Relaxed structures: NbW2Ge2Si4

In NbW2Ge2Si4, one Nb atom in 4 was replaced by Mn or Hf. All runs used one cell of 36 atoms, in which the atoms and the lattice relaxed.

NbW2Ge2Si4 (Fmm2), relaxed in r2SCAN:
{"group": "Fmm2", "cell": {"a": 4.615, "b": 4.616, "c": 24.202}, "sites": [["Ge", "4a", 0, 0, 0.1139], ["Ge", "4a", 0, 0, 0.4425], ["Nb", "4a", 0, 0, 0.0007], ["Si", "4a", 0, 0, 0.2233], ["Si", "4a", 0, 0, 0.5562], ["Si", "4a", 0, 0, 0.7776], ["Si", "4a", 0, 0, 0.8841], ["W", "4a", 0, 0, 0.3308], ["W", "4a", 0, 0, 0.6708]]}

NbW2Ge2Si4 (Fmm2), relaxed in PBEsol:
{"group": "Fmm2", "cell": {"a": 4.595, "b": 4.596, "c": 24.195}, "sites": [["Ge", "4a", 0, 0, 0.1135], ["Ge", "4a", 0, 0, 0.4426], ["Nb", "4a", 0, 0, 0.0006], ["Si", "4a", 0, 0, 0.2233], ["Si", "4a", 0, 0, 0.5561], ["Si", "4a", 0, 0, 0.7776], ["Si", "4a", 0, 0, 0.8846], ["W", "4a", 0, 0, 0.3309], ["W", "4a", 0, 0, 0.6706]]}

NbW2Ge2Si4 (started in Fmm2), relaxed in HSE06:
{"group": "I4mm", "cell": {"a": 3.254, "c": 24.177}, "sites": [["Ge", "2a", 0, 0, 0.5574], ["Ge", "2a", 0, 0, 0.8861], ["Nb", "2a", 0, 0, 0.9992], ["Si", "2a", 0, 0, 0.1158], ["Si", "2a", 0, 0, 0.2224], ["Si", "2a", 0, 0, 0.444], ["Si", "2a", 0, 0, 0.7768], ["W", "2a", 0, 0, 0.3293], ["W", "2a", 0, 0, 0.6691]]}

Mn substituting for Nb in NbW2Ge2Si4 (Fmm2), 1 in 4, relaxed in r2SCAN:
36
Lattice="-0.0007 -6.4992 -0.0001 6.4992 0.0007 0.0001 -1.6247 -1.6247 12.0074" pbc="T T T"
Nb 3.249 -6.499 0.012
Nb 0 -3.249 0.012
Nb 3.249 -3.249 0.011
Mn -0.001 -6.499 0.075
Si 1.581 -4.918 1.315
Si 4.917 -4.917 1.315
Si 1.581 -1.582 1.315
Si 4.918 -1.581 1.314
Ge -0.001 -6.5 2.709
Ge 3.249 -6.499 2.717
Ge -0.001 -3.249 2.717
Ge 3.25 -3.249 2.703
W 1.619 -4.88 4.082
W 4.88 -4.88 4.083
W 1.619 -1.619 4.083
W 4.88 -1.618 4.085
Si 3.248 -3.25 5.349
Si 0.001 -6.498 5.365
Si 3.248 -6.497 5.36
Si 0.001 -3.251 5.36
Si 1.625 -4.874 6.676
Si 4.873 -4.873 6.667
Si 1.626 -1.625 6.667
Si 4.874 -1.625 6.659
W -0.007 -6.505 7.961
W 3.255 -6.505 7.962
W -0.006 -3.243 7.962
W 3.255 -3.243 7.962
Si 4.875 -4.874 9.245
Si 1.624 -1.624 9.245
Si 4.875 -1.624 9.224
Si 1.624 -4.874 9.254
Ge -0.036 -6.535 10.663
Ge 3.285 -6.534 10.663
Ge -0.036 -3.214 10.663
Ge 3.286 -3.213 10.662

Mn substituting for Nb in NbW2Ge2Si4 (Fmm2), 1 in 4, relaxed in PBEsol:
36
Lattice="-0.0009 -6.4729 -0.0002 6.4729 0.0009 0.0002 -1.618 -1.618 12.0098" pbc="T T T"
Nb 3.236 -6.473 0.011
Nb -0.001 -3.236 0.011
Nb 3.236 -3.236 0.01
Mn -0.001 -6.473 0.068
Si 1.578 -4.894 1.315
Si 4.894 -4.894 1.314
Si 1.578 -1.578 1.314
Si 4.894 -1.578 1.314
Ge -0.001 -6.473 2.703
Ge 3.236 -6.473 2.709
Ge -0.001 -3.236 2.709
Ge 3.236 -3.236 2.695
W 1.613 -4.859 4.08
W 4.859 -4.859 4.082
W 1.613 -1.613 4.082
W 4.86 -1.612 4.083
Si 0.001 -6.471 5.366
Si 3.234 -6.471 5.362
Si 0.001 -3.238 5.362
Si 3.235 -3.237 5.35
Si 1.619 -4.853 6.677
Si 4.853 -4.853 6.668
Si 1.619 -1.619 6.668
Si 4.854 -1.618 6.66
W -0.006 -6.478 7.964
W 3.242 -6.478 7.965
W -0.006 -3.23 7.965
W 3.242 -3.23 7.966
Si 4.855 -1.617 9.236
Si 1.618 -4.854 9.267
Si 4.855 -4.854 9.258
Si 1.618 -1.617 9.258
Ge -0.035 -6.507 10.666
Ge 3.27 -6.506 10.666
Ge -0.034 -3.202 10.666
Ge 3.271 -3.201 10.665

Mn substituting for Nb in NbW2Ge2Si4 (Fmm2), 1 in 4, relaxed in HSE06:
36
Lattice="-0.0003 -6.4808 0.0001 6.4808 0.0003 -0.0001 -1.6205 -1.6205 11.9921" pbc="T T T"
Nb 3.24 -6.481 0.012
Nb 0 -3.24 0.012
Nb 3.24 -3.24 0.012
Mn -0.001 -6.481 0.085
Si 1.575 -4.905 1.306
Si 4.904 -4.905 1.305
Si 1.576 -1.576 1.305
Si 4.904 -1.576 1.304
Ge -0.001 -6.482 2.708
Ge 3.241 -6.482 2.71
Ge -0.001 -3.24 2.71
Ge 3.241 -3.24 2.696
W 1.614 -4.867 4.076
W 4.867 -4.867 4.076
W 1.614 -1.614 4.076
W 4.867 -1.614 4.077
Si 3.239 -3.242 5.338
Si 0.001 -6.48 5.357
Si 3.238 -6.479 5.35
Si 0.001 -3.242 5.35
Si 1.621 -4.86 6.671
Si 4.859 -4.859 6.66
Si 1.622 -1.621 6.66
Si 4.86 -1.621 6.651
W -0.007 -6.488 7.954
W 3.247 -6.488 7.954
W -0.007 -3.234 7.954
W 3.247 -3.234 7.954
Si 1.619 -4.861 9.247
Si 4.861 -4.861 9.239
Si 1.619 -1.62 9.239
Si 4.861 -1.62 9.213
Ge -0.036 -6.516 10.654
Ge 3.276 -6.516 10.654
Ge -0.036 -3.204 10.654
Ge 3.276 -3.204 10.653

Hf substituting for Nb in NbW2Ge2Si4 (Fmm2), 1 in 4, relaxed in r2SCAN:
36
Lattice="-0.001 -6.5342 0.0001 6.5342 0.001 -0.0001 -1.634 -1.634 12.1572" pbc="T T T"
Hf -0.001 -6.534 0.013
Nb 3.266 -6.534 0.02
Nb -0.001 -3.267 0.02
Nb 3.266 -3.267 0.023
Si 1.66 -4.873 1.398
Si 4.873 -4.872 1.398
Si 1.661 -1.661 1.398
Si 4.873 -1.66 1.399
Ge -0.001 -6.534 2.789
Ge 3.266 -6.534 2.783
Ge 0 -3.267 2.783
Ge 3.267 -3.267 2.783
W 1.635 -4.898 4.161
W 4.898 -4.898 4.161
W 1.636 -1.636 4.161
W 4.898 -1.635 4.161
Si -0.001 -6.534 5.429
Si 3.266 -6.534 5.432
Si 0 -3.267 5.432
Si 3.266 -3.267 5.436
Si 1.633 -4.901 6.744
Si 4.9 -4.9 6.746
Si 1.633 -1.633 6.746
Si 4.901 -1.633 6.748
W 0.002 -6.532 8.033
W 3.263 -6.531 8.033
W 0.002 -3.27 8.033
W 3.264 -3.269 8.034
Si 1.633 -4.901 9.328
Si 4.9 -4.9 9.324
Si 1.633 -1.634 9.324
Si 4.9 -1.633 9.314
Ge 0.019 -6.514 10.732
Ge 3.245 -6.513 10.732
Ge 0.02 -3.288 10.732
Ge 3.246 -3.288 10.732

Hf substituting for Nb in NbW2Ge2Si4 (Fmm2), 1 in 4, relaxed in PBEsol:
36
Lattice="-0.0009 -6.5066 0 6.5066 0.0009 0 -1.6269 -1.6269 12.1511" pbc="T T T"
Hf -0.001 -6.507 0.012
Nb 3.252 -6.506 0.018
Nb 0 -3.253 0.018
Nb 3.253 -3.253 0.02
Si 1.651 -4.854 1.39
Si 4.854 -4.854 1.39
Si 1.652 -1.652 1.39
Si 4.855 -1.651 1.391
Ge -0.001 -6.506 2.777
Ge 3.253 -6.506 2.772
Ge 0 -3.253 2.772
Ge 3.253 -3.253 2.773
W 1.628 -4.877 4.155
W 4.877 -4.877 4.155
W 1.629 -1.629 4.155
W 4.878 -1.628 4.156
Si -0.001 -6.507 5.426
Si 3.252 -6.506 5.429
Si 0 -3.253 5.429
Si 3.253 -3.253 5.433
Si 1.626 -4.88 6.74
Si 4.88 -4.88 6.743
Si 1.626 -1.626 6.743
Si 4.88 -1.626 6.745
W 0.002 -6.504 8.032
W 3.25 -6.504 8.032
W 0.002 -3.256 8.032
W 3.25 -3.256 8.033
Si 1.626 -4.88 9.336
Si 4.879 -4.879 9.332
Si 1.626 -1.627 9.332
Si 4.88 -1.626 9.324
Ge 0.018 -6.488 10.733
Ge 3.233 -6.487 10.733
Ge 0.018 -3.273 10.733
Ge 3.234 -3.272 10.733

Hf substituting for Nb in NbW2Ge2Si4 (Fmm2), 1 in 4, relaxed in HSE06:
36
Lattice="-0.0006 -6.5174 0.0002 6.5174 0.0006 -0.0002 -1.6299 -1.6299 12.1486" pbc="T T T"
Hf -0.001 -6.517 0.014
Nb 3.258 -6.517 0.021
Nb 0 -3.259 0.021
Nb 3.258 -3.259 0.026
Si 1.661 -4.855 1.395
Si 4.855 -4.855 1.395
Si 1.662 -1.662 1.395
Si 4.855 -1.661 1.396
Ge 0 -6.517 2.791
Ge 3.258 -6.517 2.782
Ge 0 -3.259 2.782
Ge 3.258 -3.259 2.785
W 1.631 -4.886 4.158
W 4.885 -4.885 4.158
W 1.632 -1.632 4.158
W 4.885 -1.632 4.158
Si -0.001 -6.518 5.423
Si 3.258 -6.517 5.426
Si 0 -3.259 5.426
Si 3.258 -3.259 5.43
Si 1.629 -4.888 6.739
Si 4.888 -4.888 6.742
Si 1.629 -1.629 6.742
Si 4.888 -1.629 6.744
W 0.002 -6.515 8.029
W 3.255 -6.515 8.029
W 0.002 -3.262 8.029
W 3.255 -3.262 8.029
Si 1.629 -4.888 9.319
Si 4.887 -4.888 9.317
Si 1.629 -1.63 9.317
Si 4.887 -1.63 9.306
Ge 0.024 -6.493 10.724
Ge 3.232 -6.492 10.725
Ge 0.025 -3.284 10.725
Ge 3.233 -3.284 10.725
